Relaxed structures: GaAl3

Films of GaAl3 with (010) faces were cut to different thicknesses. Each has the bulk's composition, and bare surfaces. Indices refer to the conventional cell of the ordered crystal (C2/m). On the cubic axes of the simpler crystal in which Al and Ga aren't told apart, (010) is of the type {110}. The in-plane lattice was held at the bulk's, and all atoms relaxed.

GaAl3 (C2/m), relaxed in PBE (GPAW):
{"group": "C2/m", "cell": {"a": 9.607, "b": 2.926, "c": 4.922, "beta": 100.49}, "sites": [["Al", "2a", 0, 0, 0], ["Al", "4i", 0.2479, 0.5, 0.2479], ["Ga", "2d", 0, 0.5, 0.5]]}

The (010) surface of GaAl3 (C2/m), 5.8 Å film, relaxed in PBE (GPAW):
16
Lattice="4.9224 -0.0012 0 -1.7404 9.4475 0 0 0 17.3871" pbc="T T F"
Ga 2.461 -0.001 6.374
Al 0.782 2.414 6.582
Al -0.87 4.724 6.64
Al 2.4 7.032 6.582
Al 0 0 7.867
Al 3.255 2.36 7.943
Al -0.073 7.086 7.943
Ga 1.591 4.723 8.045
Ga 2.461 -0.001 9.342
Al 0.797 2.363 9.444
Al 2.385 7.084 9.444
Al -0.87 4.724 9.52
Al 0 0 10.747
Al 3.27 2.308 10.805
Al -0.089 7.138 10.805
Ga 1.591 4.723 11.013

The (010) surface of GaAl3 (C2/m), 8.8 Å film, relaxed in PBE (GPAW):
24
Lattice="4.9224 -0.0012 0 -1.7404 9.4475 0 0 0 20.3118" pbc="T T F"
Ga 2.461 -0.001 6.438
Al 0.766 2.415 6.67
Al -0.87 4.724 6.732
Al 2.416 7.031 6.67
Al 0 0 7.886
Al 3.246 2.359 7.999
Ga 1.591 4.723 8.008
Al -0.064 7.087 7.999
Ga 2.461 -0.001 9.381
Al 0.78 2.352 9.479
Al -0.87 4.724 9.549
Al 2.402 7.094 9.479
Al 0 0 10.763
Al 3.272 2.37 10.833
Al -0.09 7.076 10.833
Ga 1.591 4.723 10.931
Ga 2.461 -0.001 12.304
Al 0.807 2.363 12.313
Al 2.375 7.083 12.313
Al -0.87 4.724 12.426
Al 0 0 13.58
Al 3.286 2.307 13.642
Al -0.104 7.139 13.642
Ga 1.591 4.723 13.874

The (010) surface of GaAl3 (C2/m), 11.7 Å film, relaxed in PBE (GPAW):
32
Lattice="4.9224 -0.0012 0 -1.7404 9.4475 0 0 0 23.2365" pbc="T T F"
Ga 2.461 -0.001 6.494
Al 0.776 2.361 6.617
Al -0.87 4.724 6.598
Al 2.406 7.085 6.617
Al 0 0 7.934
Ga 1.591 4.723 7.871
Al 3.25 2.364 7.951
Al -0.068 7.082 7.951
Ga 2.461 -0.001 9.4
Al -0.87 4.724 9.43
Al 0.785 2.347 9.452
Al 2.397 7.099 9.452
Ga 1.591 4.723 10.85
Al 0 0 10.874
Al 3.261 2.376 10.88
Al -0.079 7.07 10.88
Ga 2.461 -0.001 12.387
Al 0.791 2.346 12.357
Al -0.87 4.724 12.363
Al 2.391 7.1 12.357
Al 0 0 13.807
Al 3.267 2.375 13.785
Ga 1.591 4.723 13.837
Al -0.085 7.071 13.785
Al 0.802 2.358 15.286
Al -0.87 4.724 15.302
Al 2.38 7.088 15.286
Ga 2.461 -0.001 15.365
Al 0 0 16.638
Al 3.276 2.362 16.619
Al -0.094 7.085 16.619
Ga 1.591 4.723 16.742

The (010) surface of GaAl3 (C2/m), 14.6 Å film, relaxed in PBE (GPAW):
40
Lattice="4.9224 -0.0012 0 -1.7404 9.4475 0 0 0 26.1612" pbc="T T F"
Ga 2.461 -0.001 6.551
Al 0.772 2.363 6.688
Al -0.87 4.724 6.666
Al 2.41 7.083 6.688
Ga 1.591 4.723 7.945
Al 0 0 7.981
Al 3.251 2.356 8.011
Al -0.069 7.09 8.011
Ga 2.461 -0.001 9.441
Al 0.781 2.339 9.5
Al -0.87 4.724 9.486
Al 2.401 7.108 9.5
Al 0 0 10.869
Al 3.259 2.377 10.884
Ga 1.591 4.723 10.856
Al -0.077 7.069 10.884
Ga 2.461 -0.001 12.333
Al 0.788 2.342 12.342
Al -0.87 4.724 12.342
Al 2.394 7.104 12.342
Al 0 0 13.819
Al 3.265 2.38 13.819
Ga 1.591 4.723 13.828
Al -0.083 7.066 13.819
Ga 2.461 -0.001 15.305
Al 0.793 2.345 15.278
Al -0.87 4.724 15.292
Al 2.389 7.101 15.278
Al 0 0 16.675
Al 3.272 2.384 16.661
Ga 1.591 4.723 16.72
Al -0.09 7.063 16.661
Al 0.801 2.367 18.15
Al 2.381 7.08 18.15
Ga 2.461 -0.001 18.216
Al -0.87 4.724 18.18
Al 0 0 19.495
Al 3.28 2.359 19.473
Al -0.098 7.087 19.473
Ga 1.591 4.723 19.61
